Crystal record: CsCrAs2O7 (P-1)

The starting structure is that of KAlAs2O7 (P-1), with Al replaced by Cr, and K replaced by Cs.

Method
VASP relaxed the atoms and the lattice in PBE+U, with PBE PAW potentials (O, Cr_pv, As, Cs_sv), a 520 eV cutoff, Gaussian smearing of 0.05 eV, U = 3.7 eV on Cr d and 4×4×3 k-points along the computed cell's own vectors. r2SCAN was run once at that geometry, with no U, from the same starting spins. Its potential for Cr has the 3p shell in the core. The spins are collinear and spin–orbit coupling is left out, so no moment has an orbital part. An atom's moment is the part within a sphere round it, so the atoms' moments needn't add up to the cell's. In a test, such moments on V to Ni lay typically 0.2 to 0.4 μB from measured ordered moments. In a test, a search of spin orders like the one below ended with antiparallel spins for three in four known antiferromagnets, and with parallel ones for seven in eight ferromagnets.

Computing times, on virtual CPUs of a shared server
Method | k-points | Work | Runs | Total CPU time
PBE+U (VASP) | 4×4×3 | 1 cell of 22 atoms, relaxed | 3 | 1.7 h
r2SCAN (VASP) | 4×4×3 | 1 cell of 22 atoms, fixed geometry | 1 | 72 min
A total includes any relaxation, mostly from another method's geometry, and further runs for band edges, spin states, other properties or references, whose cells and meshes can differ.

The PBE+U formation energy is against the pure elements, each relaxed by the same method but with no U on Cr. It includes the fitted corrections of Wang et al. (2021) that the Materials Project uses: −0.687 eV for each O and −1.999 eV for each Cr. In a test on known compounds, such values lay typically 0.05 eV per atom from measured enthalpies, and over 0.18 in one case of ten. It doesn't show whether the crystal is stable against other compounds.

Structure
The crystal is triclinic, P-1 (No. 2), with a = 6.566 Å, b = 6.659 Å, c = 8.634 Å, α = 96.8°, β = 102.6°, γ = 103.0°. These and the sites are of the conventional cell, and the computed one has 22 atoms.

Element | Site | Position | Spin moment in PBE+U (μB) | Spin moment in r2SCAN (μB)
O | 2i | 0.0776, 0.6627, 0.2700 | −0.01 | 0.00
O | 2i | 0.3309, 0.2965, 0.8100 | −0.01 | 0.00
O | 2i | 0.7702, 0.3589, 0.0072 | −0.01 | 0.00
O | 2i | 0.7680, 0.3552, 0.3308 | 0.00 | 0.01
O | 2i | 0.5803, 0.0087, 0.7697 | −0.01 | 0.00
O | 2i | 0.4756, 0.2546, 0.5289 | 0.00 | 0.01
O | 2i | 0.3297, 0.3687, 0.2270 | −0.02 | −0.01
Cr | 2i | 0.3739, 0.6764, 0.2328 | 2.92 | 2.86
As | 2i | 0.1831, 0.4771, 0.8159 | 0.01 | 0.01
As | 2i | 0.4934, 0.2391, 0.3349 | 0.01 | 0.01
Cs | 1b | 0, 0, 1/2 | 0.00 | 0.00
Cs | 1a | 0, 0, 0 | 0.00 | 0.00

Results
Net spin moment of the 22-atom cell: PBE+U gives 6.00 μB, r2SCAN gives 6.00 μB
Formation energy: PBE+U gives −1.971 eV/atom
Volume: PBE+U gives 16.06 Å³ per atom

In PBE+U the state given has parallel spins, and a gap at the computed k-points. Its spins started with sizes of 4 μB on Cr. The crystal was first relaxed from a start with parallel spins, and one other pattern of signs was then tried at that geometry. The first state is the one given. The other had antiparallel spins that cancel, and lay within 1 meV per atom of Cr of it, above or below. So small a difference leaves the true order open. The relaxation kept the symmetry of the atoms and their starting spins. Any distortions of under 0.02 Å were then averaged out.